Orthorhombic Sr2LuInTe4 from first principles

This crystal was derived from Sr2LaInTe4 (P2/m) by replacing La by Lu, then rearranging the Sr and In atoms into a pattern of space group C2/m.

Method
r2SCAN: meta-GGA DFT (VASP), gave the structure
PBEsol: plane-wave DFT (GPAW), relaxed for itself
PET-OMat-S: machine-learned potential, relaxed for itself

Computing times, on virtual CPUs of a shared AMD EPYC server
Method | k-points | One run
r2SCAN (VASP) | 4×4×4 | not given
r2SCAN (GPAW) | 4×4×4 | 84 min on 8 CPUs
PBEsol (GPAW) | 4×4×4 | 12 min on 8 CPUs
HSE06 (VASP) | 2×2×2 | not given
PET-OMat-S | n/a | under 1 s on 1 CPU
One run is the wall time to compute the 16-atom cell from scratch, at fixed geometry with those k-points, plus any analysis of its bands, orbitals and charges, which differs between methods.

The density of states is a broadened average over interpolated bands, and can be 20% or more from the value at the Fermi level itself.

Structure
Orthorhombic, Imma (No. 74), with a = 9.153 Å, b = 12.989 Å, c = 9.295 Å
Sr 4a (0, 0, 0), 4d (1/4, 1/4, 3/4)
In 4b (0, 0, 1/2)
Te 4e (0, 1/4, 0.476), 4e (0, 1/4, 0.018), 8g (1/4, 0.0138, 1/4)
Lu 4c (1/4, 1/4, 1/4)

Stability
At 0 K, PET-OMat-S finds no imaginary vibration at the zone centre. In r2SCAN another ordering, of space group Cmmm, lies 59 meV/atom lower.

Properties
Property | Method and value
Formation energy (eV/atom) | r2SCAN gives −1.479, PBEsol gives −1.233, PET-OMat-S gives −1.268
Volume per atom (Å³) | r2SCAN gives 34.53, PBEsol gives 32.86, PET-OMat-S gives 34.79
Bulk modulus (GPa) | PET-OMat-S gives 33
Density of states within 0.4 eV of E_F (states/eV per atom) | r2SCAN gives 0.16, PBEsol gives 0.22

It has no band gap in r2SCAN, and the states at the Fermi level are mainly In s, Lu d and Te p.